Relaxed structures: TiB2

Biaxial strain was applied to TiB2 in the (11-20) plane. Positive strain is tensile. The atoms and the rest of the lattice relaxed, so that the only stress is the imposed one.

TiB2 (P6/mmm), relaxed in RPBE (ABINIT):
{"group": "P6/mmm", "cell": {"a": 3.05, "c": 3.25}, "sites": [["B", "2d", "1/3", "2/3", 0.5], ["Ti", "1a", 0, 0, 0]]}

TiB2 (P6/mmm), -1% biaxial strain in the (11-20) plane, relaxed in PBEsol (VASP):
{"group": "Cmmm", "cell": {"a": 3.027, "b": 5.176, "c": 3.155}, "sites": [["B", "4j", 0, 0.3331, 0.5], ["Ti", "2a", 0, 0, 0]]}

TiB2 (P6/mmm), -1% biaxial strain in the (11-20) plane, relaxed in RPBE (ABINIT):
{"group": "Cmmm", "cell": {"a": 3.058, "b": 5.231, "c": 3.217}, "sites": [["B", "4j", 0, 0.3331, 0.5], ["Ti", "2a", 0, 0, 0]]}

TiB2 (P6/mmm), -1% biaxial strain in the (11-20) plane, relaxed in r2SCAN (VASP):
{"group": "Cmmm", "cell": {"a": 3.035, "b": 5.191, "c": 3.196}, "sites": [["B", "4j", 0, 0.3331, 0.5], ["Ti", "2a", 0, 0, 0]]}

TiB2 (P6/mmm), -2% biaxial strain in the (11-20) plane, relaxed in PBEsol (VASP):
{"group": "Cmmm", "cell": {"a": 3.035, "b": 5.124, "c": 3.123}, "sites": [["B", "4j", 0, 0.3328, 0.5], ["Ti", "2a", 0, 0, 0]]}

TiB2 (P6/mmm), -2% biaxial strain in the (11-20) plane, relaxed in RPBE (ABINIT):
{"group": "Cmmm", "cell": {"a": 3.067, "b": 5.178, "c": 3.185}, "sites": [["B", "4j", 0, 0.3328, 0.5], ["Ti", "2a", 0, 0, 0]]}

TiB2 (P6/mmm), -3% biaxial strain in the (11-20) plane, relaxed in PBEsol (VASP):
{"group": "Cmmm", "cell": {"a": 3.044, "b": 5.072, "c": 3.091}, "sites": [["B", "4j", 0, 0.3325, 0.5], ["Ti", "2a", 0, 0, 0]]}

TiB2 (P6/mmm), -3% biaxial strain in the (11-20) plane, relaxed in RPBE (ABINIT):
{"group": "Cmmm", "cell": {"a": 3.075, "b": 5.125, "c": 3.152}, "sites": [["B", "4j", 0, 0.3326, 0.5], ["Ti", "2a", 0, 0, 0]]}

TiB2 (P6/mmm), -3% biaxial strain in the (11-20) plane, relaxed in r2SCAN (VASP):
{"group": "Cmmm", "cell": {"a": 3.051, "b": 5.086, "c": 3.132}, "sites": [["B", "4j", 0, 0.3326, 0.5], ["Ti", "2a", 0, 0, 0]]}

TiB2 (P6/mmm), -3% biaxial strain in the (11-20) plane, other dimensions held, relaxed in PBEsol (VASP):
{"group": "Cmmm", "cell": {"a": 3.019, "b": 5.072, "c": 3.091}, "sites": [["B", "4j", 0, 0.3326, 0.5], ["Ti", "2a", 0, 0, 0]]}

TiB2 (P6/mmm), -3% biaxial strain in the (11-20) plane, other dimensions held, relaxed in RPBE (ABINIT):
{"group": "Cmmm", "cell": {"a": 3.05, "b": 5.125, "c": 3.152}, "sites": [["B", "4j", 0, 0.3327, 0.5], ["Ti", "2a", 0, 0, 0]]}

TiB2 (P6/mmm), -3% biaxial strain in the (11-20) plane, other dimensions held, relaxed in r2SCAN (VASP):
{"group": "Cmmm", "cell": {"a": 3.027, "b": 5.086, "c": 3.132}, "sites": [["B", "4j", 0, 0.3328, 0.5], ["Ti", "2a", 0, 0, 0]]}
